Relaxed structures: HfZrSn2S8

Biaxial strain was applied to HfZrSn2S8 in the (001) plane. Positive strain is tensile. Indices refer to the conventional cell of the ordered crystal (C2/m). The atoms and the rest of the lattice relaxed, so that the only stress is the imposed one.

HfZrSn2S8 (C2/m), -2.4% biaxial strain in the (001) plane, relaxed in r2SCAN (VASP):
{"group": "C2/m", "cell": {"a": 12.499, "b": 7.167, "c": 7.332, "beta": 123.57}, "sites": [["Hf", "2d", 0, 0.5, 0.5], ["S", "4i", 0.2461, 0.5, 0.7403], ["S", "4i", 0.2492, 0, 0.7457], ["S", "8j", 0.0001, 0.2533, 0.7467], ["Sn", "4f", 0.25, 0.25, 0.5], ["Zr", "2b", 0, 0.5, 0]]}

HfZrSn2S8 (C2/m), -2.4% biaxial strain in the (001) plane, relaxed in PBEsol (VASP):
{"group": "C2/m", "cell": {"a": 12.347, "b": 7.115, "c": 7.227, "beta": 123.47}, "sites": [["Hf", "2d", 0, 0.5, 0.5], ["S", "4i", 0.2476, 0.5, 0.7462], ["S", "4i", 0.248, 0, 0.7491], ["S", "8j", 0.0033, 0.251, 0.75], ["Sn", "4f", 0.25, 0.25, 0.5], ["Zr", "2b", 0, 0.5, 0]]}

HfZrSn2S8 (C2/m), -1.2% biaxial strain in the (001) plane, relaxed in r2SCAN (VASP):
{"group": "C2/m", "cell": {"a": 12.653, "b": 7.256, "c": 7.336, "beta": 124.06}, "sites": [["Hf", "2d", 0, 0.5, 0.5], ["S", "4i", 0.2457, 0.5, 0.7393], ["S", "4i", 0.2495, 0.5, 0.255], ["S", "8j", 0.0007, 0.2557, 0.2537], ["Sn", "4f", 0.25, 0.25, 0.5], ["Zr", "2b", 0, 0.5, 0]]}

HfZrSn2S8 (C2/m), -1.2% biaxial strain in the (001) plane, relaxed in PBEsol (VASP):
{"group": "C2/m", "cell": {"a": 12.499, "b": 7.203, "c": 7.232, "beta": 123.98}, "sites": [["Hf", "2d", 0, 0.5, 0.5], ["S", "4i", 0.2472, 0.5, 0.745], ["S", "4i", 0.2492, 0, 0.7482], ["S", "8j", 0.0024, 0.2536, 0.7497], ["Sn", "4f", 0.25, 0.25, 0.5], ["Zr", "2b", 0, 0.5, 0]]}

HfZrSn2S8 (C2/m), +1.2% biaxial strain in the (001) plane, relaxed in r2SCAN (VASP):
{"group": "C2/m", "cell": {"a": 12.854, "b": 7.432, "c": 7.344, "beta": 124.34}, "sites": [["Hf", "2d", 0, 0.5, 0.5], ["S", "4i", 0.245, 0.5, 0.7525], ["S", "4i", 0.2469, 0.5, 0.2378], ["S", "8j", 0.0025, 0.2606, 0.7503], ["Sn", "4e", 0.25, 0.25, 0], ["Zr", "2b", 0, 0.5, 0]]}

HfZrSn2S8 (C2/m), +1.2% biaxial strain in the (001) plane, relaxed in PBEsol (VASP):
{"group": "C2/m", "cell": {"a": 12.693, "b": 7.378, "c": 7.241, "beta": 124.25}, "sites": [["Hf", "2d", 0, 0.5, 0.5], ["S", "4i", 0.2463, 0.5, 0.7499], ["S", "4i", 0.2481, 0.5, 0.2431], ["S", "8j", 0.0006, 0.2588, 0.2524], ["Sn", "4e", 0.25, 0.25, 0], ["Zr", "2b", 0, 0.5, 0]]}

HfZrSn2S8 (C2/m), +2.4% biaxial strain in the (001) plane, relaxed in r2SCAN (VASP):
{"group": "C2/m", "cell": {"a": 12.812, "b": 7.52, "c": 7.349, "beta": 123.56}, "sites": [["Hf", "2d", 0, 0.5, 0.5], ["S", "4i", 0.2446, 0.5, 0.7526], ["S", "4i", 0.2456, 0.5, 0.2347], ["S", "8j", 0.0034, 0.263, 0.7515], ["Sn", "4e", 0.25, 0.25, 0], ["Zr", "2b", 0, 0.5, 0]]}

HfZrSn2S8 (C2/m), +2.4% biaxial strain in the (001) plane, relaxed in PBEsol (VASP):
{"group": "C2/m", "cell": {"a": 12.649, "b": 7.465, "c": 7.247, "beta": 123.47}, "sites": [["Hf", "2d", 0, 0.5, 0.5], ["S", "4i", 0.2459, 0.5, 0.75], ["S", "4i", 0.2467, 0.5, 0.2398], ["S", "8j", 0.0004, 0.2613, 0.749], ["Sn", "4e", 0.25, 0.25, 0], ["Zr", "2b", 0, 0.5, 0]]}

HfZrSn2S8 (C2/m), +2.4% biaxial strain in the (001) plane, other dimensions held, relaxed in r2SCAN (VASP):
{"group": "C2/m", "cell": {"a": 12.927, "b": 7.52, "c": 7.398, "beta": 124.03}, "sites": [["Hf", "2d", 0, 0.5, 0.5], ["S", "4i", 0.2438, 0.5, 0.7534], ["S", "4i", 0.2454, 0.5, 0.2335], ["S", "8j", 0.0038, 0.2638, 0.7518], ["Sn", "4e", 0.25, 0.25, 0], ["Zr", "2b", 0, 0.5, 0]]}

HfZrSn2S8 (C2/m), +2.4% biaxial strain in the (001) plane, other dimensions held, relaxed in PBEsol (VASP):
{"group": "C2/m", "cell": {"a": 12.781, "b": 7.465, "c": 7.291, "beta": 123.95}, "sites": [["Hf", "2d", 0, 0.5, 0.5], ["S", "4i", 0.2447, 0.5, 0.7505], ["S", "4i", 0.2463, 0.5, 0.2385], ["S", "8j", 0.0011, 0.262, 0.7494], ["Sn", "4e", 0.25, 0.25, 0], ["Zr", "2b", 0, 0.5, 0]]}
